Au2CuSn3 (R-3c)

The starting structure is that of AuSn (P6_3/mmc), with 1/3 of the Au replaced by Cu in one ordered arrangement.

Method
Structure relaxed by PBEsol in a DFT program. Relaxed separately: the machine-learned potential PET-OMAD-S.

Computing times, on virtual CPUs of a shared Intel Xeon (Granite Rapids) server
Method | k-points | One run
PBEsol | 5×5×5 | 88 s on 1 CPU
r2SCAN+SOC | 5×5×5 | 7.1 min on 2 CPUs
PET-OMAD-S | n/a | under 1 s on 1 CPU
One run is the wall time to compute the 12-atom cell from scratch, at fixed geometry with those k-points, plus any analysis of its bands, orbitals and charges, which differs between methods.

The density of states is a broadened average over interpolated bands, and can be 20% or more from the value at the Fermi level itself. PBEsol: This metal's shear constants change too much with the k-mesh or smearing to give.

Structure
The crystal is trigonal (R-3c). Its primitive cell in POSCAR format:
Au2CuSn3
1.0
3.716 2.1454 5.3268
-3.716 2.1454 5.3268
0 -4.2909 5.3268
Cu Sn Au
2 6 4
Direct
0 0 0
0.5 0.5 0.5
0.5872 0.9128 0.25
0.4128 0.0872 0.75
0.9128 0.25 0.5872
0.75 0.4128 0.0872
0.25 0.5872 0.9128
0.0872 0.75 0.4128
0.1627 0.1627 0.1627
0.3373 0.3373 0.3373
0.8373 0.8373 0.8373
0.6627 0.6627 0.6627

Properties
Formation energy (eV/atom): PBEsol gives −0.157, PET-OMAD-S gives −0.155
Volume per atom (Å³): PBEsol gives 21.23, PET-OMAD-S gives 21.18
Bulk modulus (GPa): PBEsol gives 91, PET-OMAD-S gives 85
Density of states within 0.4 eV of E_F (states/eV per atom): PBEsol gives 0.35
Highest phonon at Γ (cm⁻¹): PBEsol gives 207, PET-OMAD-S gives 206

It has no band gap in PBEsol.

Stability
At 0 K, PBEsol finds no imaginary vibration at the zone centre.